Relaxed structures: LiO

Films of LiO were cut with (001), (010) or (110) faces. Each has the bulk's composition, and bare surfaces. The in-plane lattice was held at the bulk's, and all atoms relaxed.

The (010) surface of LiO (Pnma), 9.8 Å film, relaxed in HSE06:
40
Lattice="6.1369 0 0 0 5.3087 0 0 0 22.3763" pbc="T T F"
O 0.474 1.286 6.588
O 2.594 3.941 6.588
Li 2.056 0.352 6.99
Li 1.013 3.006 6.99
Li 5.3 0.407 7.5
Li 3.905 3.061 7.5
O 0.748 1.312 8.056
O 2.32 3.967 8.056
O 3.841 1.342 8.391
O 5.365 3.996 8.391
Li 5.536 2.18 9.207
Li 2.185 2.272 9.182
Li 3.669 4.834 9.207
Li 0.884 4.926 9.182
O 3.836 1.372 9.883
O 5.369 4.026 9.883
O 0.764 1.382 10.449
O 2.305 4.037 10.449
Li 5.323 0.413 11.188
Li 2.38 0.565 11.188
Li 3.882 3.068 11.188
Li 0.688 3.219 11.188
O 0.764 1.382 11.927
O 2.305 4.037 11.927
O 3.836 1.372 12.493
O 5.369 4.026 12.493
Li 5.536 2.18 13.17
Li 2.185 2.272 13.194
Li 3.669 4.834 13.17
Li 0.884 4.926 13.194
O 3.841 1.342 13.985
O 5.365 3.996 13.985
O 0.748 1.312 14.32
O 2.32 3.967 14.32
Li 5.3 0.407 14.876
Li 3.905 3.061 14.876
Li 2.056 0.352 15.387
Li 1.013 3.006 15.387
O 0.474 1.286 15.788
O 2.594 3.941 15.788

The (010) surface of LiO (Pnma), 9.8 Å film, relaxed in PBEsol:
40
Lattice="6.1563 0 0 0 5.3212 0 0 0 22.3763" pbc="T T F"
O 0.479 1.305 6.602
O 2.599 3.965 6.602
Li 2.083 0.379 7.024
Li 0.995 3.04 7.024
Li 5.322 0.405 7.505
Li 3.912 3.065 7.505
O 0.753 1.315 8.089
O 2.325 3.976 8.089
O 3.848 1.337 8.389
O 5.386 3.997 8.389
Li 5.547 2.181 9.217
Li 2.19 2.276 9.201
Li 3.688 4.842 9.217
Li 0.888 4.937 9.201
O 3.848 1.369 9.902
O 5.387 4.03 9.902
O 0.765 1.374 10.438
O 2.313 4.034 10.438
Li 5.336 0.41 11.188
Li 2.39 0.556 11.188
Li 3.899 3.07 11.188
Li 0.689 3.216 11.188
O 0.765 1.374 11.938
O 2.313 4.034 11.938
O 3.848 1.369 12.474
O 5.387 4.03 12.474
Li 5.547 2.181 13.159
Li 2.19 2.276 13.176
Li 3.688 4.842 13.159
Li 0.888 4.937 13.176
O 3.848 1.337 13.987
O 5.386 3.997 13.987
O 0.753 1.315 14.288
O 2.325 3.976 14.288
Li 5.322 0.405 14.871
Li 3.912 3.065 14.871
Li 2.083 0.379 15.352
Li 0.995 3.04 15.352
O 0.479 1.305 15.774
O 2.599 3.965 15.774

The (010) surface of LiO (Pnma), 9.8 Å film, relaxed in r2SCAN:
40
Lattice="6.1344 0 0 0 5.3061 0 0 0 22.3763" pbc="T T F"
O 0.475 1.299 6.577
O 2.592 3.953 6.577
Li 2.077 0.377 7.014
Li 0.991 3.03 7.014
Li 5.303 0.404 7.487
Li 3.898 3.057 7.487
O 0.748 1.315 8.072
O 2.319 3.968 8.072
O 3.834 1.333 8.378
O 5.367 3.986 8.378
Li 5.522 2.176 9.207
Li 2.187 2.269 9.189
Li 3.68 4.829 9.207
Li 0.88 4.922 9.189
O 3.833 1.364 9.9
O 5.368 4.017 9.9
O 0.762 1.37 10.435
O 2.305 4.023 10.435
Li 5.32 0.412 11.188
Li 2.375 0.551 11.188
Li 3.882 3.065 11.188
Li 0.692 3.204 11.188
O 0.762 1.37 11.942
O 2.305 4.023 11.942
O 3.833 1.364 12.476
O 5.368 4.017 12.476
Li 5.522 2.176 13.17
Li 2.187 2.269 13.187
Li 3.68 4.829 13.17
Li 0.88 4.922 13.187
O 3.834 1.333 13.998
O 5.367 3.986 13.998
O 0.748 1.315 14.304
O 2.319 3.968 14.304
Li 5.303 0.404 14.89
Li 3.898 3.057 14.89
Li 2.077 0.377 15.362
Li 0.991 3.03 15.362
O 0.475 1.299 15.8
O 2.592 3.953 15.8

The (010) surface of LiO (Pnma), 9.8 Å film, relaxed in r2SCAN+rVV10:
40
Lattice="6.1127 0 0 0 5.2856 0 0 0 22.3763" pbc="T T F"
O 0.47 1.302 6.588
O 2.586 3.945 6.588
Li 2.079 0.39 7.031
Li 0.977 3.033 7.031
Li 5.281 0.398 7.49
Li 3.888 3.041 7.49
O 0.743 1.312 8.083
O 2.313 3.955 8.083
O 3.816 1.324 8.385
O 5.353 3.967 8.385
Li 5.501 2.162 9.214
Li 2.176 2.263 9.197
Li 3.668 4.804 9.214
Li 0.88 4.906 9.197
O 3.818 1.355 9.906
O 5.351 3.998 9.906
O 0.759 1.359 10.435
O 2.297 4.002 10.435
Li 5.299 0.403 11.188
Li 2.371 0.546 11.188
Li 3.87 3.046 11.188
Li 0.685 3.189 11.188
O 0.759 1.359 11.941
O 2.297 4.002 11.941
O 3.818 1.355 12.47
O 5.351 3.998 12.47
Li 5.501 2.162 13.163
Li 2.176 2.263 13.179
Li 3.668 4.804 13.163
Li 0.88 4.906 13.179
O 3.816 1.324 13.992
O 5.353 3.967 13.992
O 0.743 1.312 14.294
O 2.313 3.955 14.294
Li 5.281 0.398 14.886
Li 3.888 3.041 14.886
Li 2.079 0.39 15.345
Li 0.977 3.033 15.345
O 0.47 1.302 15.788
O 2.586 3.945 15.788

The (110) surface of LiO (Pnma), 7.9 Å film, relaxed in HSE06:
40
Lattice="6.6215 0 0 0 6.1369 0 0 0 20.5445" pbc="T T F"
O 3.773 2.433 6.33
Li 4.192 0.72 6.592
O 0.301 3.815 6.645
Li 5.016 3.773 6.553
O 4.512 2.238 7.616
Li 2.432 2.485 7.643
O 4.423 5.307 7.6
Li 0.132 5.4 7.603
Li 6.551 2.379 7.838
O 1.119 3.867 7.879
O 1.514 0.781 8.163
Li 2.545 5.212 8.248
O 5.282 5.47 8.811
Li 4.342 0.96 9.14
Li 4.481 3.718 9.081
O 2.352 0.742 9.402
O 5.813 2.291 9.659
O 2.649 3.831 9.721
Li 0.384 0.715 9.77
Li 0.55 3.869 9.819
Li 2.196 2.267 10.725
O 0.096 2.305 10.824
Li 2.361 5.422 10.775
O 3.554 3.846 10.886
O 0.393 5.395 11.142
Li 5.024 5.177 11.404
Li 4.886 2.419 11.464
O 4.085 0.667 11.733
Li 0.2 0.925 12.296
O 1.231 5.356 12.381
O 1.626 2.27 12.666
Li 2.815 3.758 12.707
Li 2.614 0.737 12.942
O 4.944 0.83 12.944
Li 0.313 3.652 12.902
O 4.855 3.899 12.928
O 2.445 2.322 13.9
Li 4.351 2.363 13.991
Li 5.174 5.416 13.953
O 5.594 3.703 14.215

The (110) surface of LiO (Pnma), 7.9 Å film, relaxed in PBEsol:
40
Lattice="6.6187 0 0 0 6.1563 0 0 0 20.5445" pbc="T T F"
O 3.768 2.47 6.404
O 0.312 3.848 6.631
Li 5.035 3.791 6.583
Li 4.146 0.735 6.68
Li 0.109 5.434 7.614
O 4.557 2.243 7.679
O 4.478 5.33 7.69
Li 6.592 2.38 7.822
Li 2.471 2.525 7.773
O 1.122 3.905 7.889
O 1.53 0.796 8.136
Li 2.544 5.24 8.26
O 5.327 5.496 8.934
Li 4.495 3.732 9.091
Li 4.359 0.971 9.245
O 2.349 0.753 9.408
O 5.836 2.325 9.671
O 2.628 3.832 9.675
Li 0.383 0.719 9.766
Li 0.534 3.889 9.803
Li 2.21 2.267 10.741
Li 2.361 5.437 10.778
O 0.116 2.324 10.869
O 3.527 3.831 10.873
O 0.395 5.404 11.136
Li 5.004 5.185 11.299
Li 4.867 2.425 11.454
O 4.036 0.66 11.61
Li 0.2 0.916 12.285
O 1.215 5.36 12.409
O 1.623 2.252 12.656
Li 2.77 3.776 12.723
Li 0.273 3.631 12.771
Li 2.635 0.722 12.93
O 4.885 0.827 12.854
O 4.806 3.913 12.866
O 2.432 2.308 13.913
Li 5.217 5.421 13.865
Li 4.327 2.365 13.962
O 5.595 3.686 14.141

The (110) surface of LiO (Pnma), 7.9 Å film, relaxed in r2SCAN:
40
Lattice="6.6176 0 0 0 6.1344 0 0 0 20.5445" pbc="T T F"
O 3.74 2.467 6.391
O 0.292 3.829 6.62
Li 5.014 3.777 6.581
Li 4.137 0.738 6.668
Li 0.095 5.41 7.605
O 4.533 2.243 7.674
O 4.478 5.32 7.696
Li 6.581 2.372 7.815
Li 2.46 2.509 7.775
O 1.112 3.888 7.881
O 1.51 0.791 8.13
Li 2.531 5.226 8.259
O 5.335 5.473 8.947
Li 4.484 3.723 9.094
Li 4.355 0.962 9.232
O 2.345 0.75 9.404
O 5.832 2.316 9.668
O 2.623 3.822 9.677
Li 0.38 0.718 9.762
Li 0.528 3.871 9.799
Li 2.216 2.263 10.746
Li 2.364 5.417 10.783
O 0.12 2.312 10.868
O 3.529 3.818 10.877
O 0.399 5.384 11.14
Li 5.007 5.173 11.312
Li 4.877 2.412 11.451
O 4.026 0.662 11.597
Li 0.212 0.909 12.285
O 1.234 5.343 12.415
O 1.632 2.247 12.663
Li 2.78 3.762 12.73
O 4.883 0.815 12.848
Li 0.283 3.626 12.769
Li 2.649 0.724 12.94
O 4.828 3.892 12.87
O 2.452 2.305 13.924
Li 5.224 5.396 13.877
Li 4.347 2.357 13.964
O 5.621 3.668 14.154

The (110) surface of LiO (Pnma), 7.9 Å film, relaxed in r2SCAN+rVV10:
40
Lattice="6.5928 0 0 0 6.1127 0 0 0 20.5445" pbc="T T F"
O 3.717 2.469 6.409
O 0.295 3.819 6.619
Li 4.998 3.768 6.589
Li 4.099 0.737 6.687
Li 0.09 5.4 7.606
O 4.518 2.237 7.686
O 4.477 5.305 7.724
Li 6.563 2.358 7.812
Li 2.454 2.506 7.807
O 1.105 3.879 7.886
O 1.502 0.79 8.121
Li 2.522 5.205 8.264
O 5.33 5.454 8.978
Li 4.473 3.708 9.099
Li 4.339 0.96 9.251
O 2.331 0.749 9.4
O 5.813 2.311 9.67
O 2.611 3.806 9.673
Li 0.372 0.71 9.759
Li 0.524 3.862 9.794
Li 2.21 2.25 10.751
Li 2.361 5.402 10.785
O 0.122 2.307 10.872
O 3.513 3.802 10.875
O 0.402 5.364 11.144
Li 4.988 5.152 11.293
Li 4.853 2.404 11.446
O 3.996 0.658 11.566
Li 0.212 0.908 12.28
O 1.231 5.323 12.423
O 1.628 2.234 12.659
Li 0.279 3.606 12.737
Li 2.763 3.755 12.733
O 4.849 0.808 12.821
Li 2.643 0.713 12.938
O 4.808 3.875 12.858
O 2.438 2.293 13.925
Li 5.227 5.376 13.857
Li 4.328 2.345 13.956
O 5.61 3.643 14.135
